Relaxed structures: TaW

A uniaxial stress strained TaW along [001]. Positive strain is tensile. Indices refer to the conventional cell of the ordered crystal (Cmmm). On the cubic axes of the simpler crystal in which Ta and W aren't told apart, [001] is of the type <110>. The atoms and the rest of the lattice relaxed, so that the only stress is the imposed one.

TaW (Cmmm), -0.75% uniaxial strain along [001], relaxed in PBE (ABINIT):
{"group": "Cmmm", "cell": {"a": 3.249, "b": 4.628, "c": 4.521}, "sites": [["Ta", "2a", 0, 0, 0], ["W", "2c", 0, 0.5, 0.5]]}

TaW (Cmmm), -1.5% uniaxial strain along [001], relaxed in PBE (ABINIT):
{"group": "Cmmm", "cell": {"a": 3.258, "b": 4.641, "c": 4.487}, "sites": [["Ta", "2a", 0, 0, 0], ["W", "2c", 0, 0.5, 0.5]]}

TaW (Cmmm), -2.25% uniaxial strain along [001], relaxed in PBE (ABINIT):
{"group": "Cmmm", "cell": {"a": 3.268, "b": 4.654, "c": 4.453}, "sites": [["Ta", "2a", 0, 0, 0], ["W", "2c", 0, 0.5, 0.5]]}

TaW (Cmmm), -2.25% uniaxial strain along [001], other dimensions held, relaxed in PBE (ABINIT):
{"group": "Cmmm", "cell": {"a": 3.239, "b": 4.615, "c": 4.453}, "sites": [["Ta", "2a", 0, 0, 0], ["W", "2c", 0, 0.5, 0.5]]}
